CrW7B8 (C2)

This crystal was modelled from CrB (I41/amd) by replacing 87.5% of the Cr by W in an ordered pattern.

We optimised the atoms and lattice with plane-wave r2SCAN in VASP, keeping the symmetry. For comparison we relaxed it with PBEsol (VASP) and the machine-learned potential SevenNet-0.

Computing times, on virtual CPUs of a shared AMD EPYC server
Method | k-points | One run
r2SCAN (VASP) | 7×7×7 | 4.2 min on 16 CPUs
PBEsol (VASP) | 7×7×7 | 2.9 min on 12 CPUs
SevenNet-0 | n/a | under 1 s on 1 CPU
One run is the wall time to compute the 16-atom cell from scratch, at fixed geometry with those k-points, plus any analysis of its bands, orbitals and charges, which differs between methods.

The properties listed below are for a state with no moment on Cr. The density of states is a broadened average over interpolated bands, and can be 20% or more from the value at the Fermi level itself.

The crystal is monoclinic (C2). Its primitive cell in POSCAR format:
CrW7B8
1.0
-3.1134 3.1067 0
-3.113 -3.1064 0
1.5565 1.5532 8.388
B W Cr
8 7 1
Direct
0.495 0.3514 0.6932
0.005 0.8418 0.6932
0.75 0.6581 0.8162
0.25 0.1582 0.8165
0.75 0.3431 0.1861
0.25 0.8411 0.1821
0.0009 0.154 0.3103
0.4991 0.6563 0.3103
0.4994 0.1973 0.3949
0.0006 0.6976 0.3949
0.75 0.8013 0.1027
0.25 0.3013 0.1027
0.75 0.1976 0.8951
0.9982 0.3018 0.6075
0.5018 0.8057 0.6075
0.25 0.6934 0.8868

Method | Formation energy (eV/atom) | Volume per atom (Å³) | Density of states within 0.4 eV of E_F (states/eV per atom)
r2SCAN | −0.365 | 10.14 | 0.35
PBEsol | −0.438 | 10.05 | 0.37
SevenNet-0 | −0.482 | 10.40 | n/a

It has no band gap in r2SCAN, and the states at the Fermi level are mainly W d and Cr d.

At 0 K, SevenNet-0 finds a vibration that is very soft or unstable. Its r2SCAN energy of mixing from CrB and WB in the I41/amd structure is +5 meV/atom.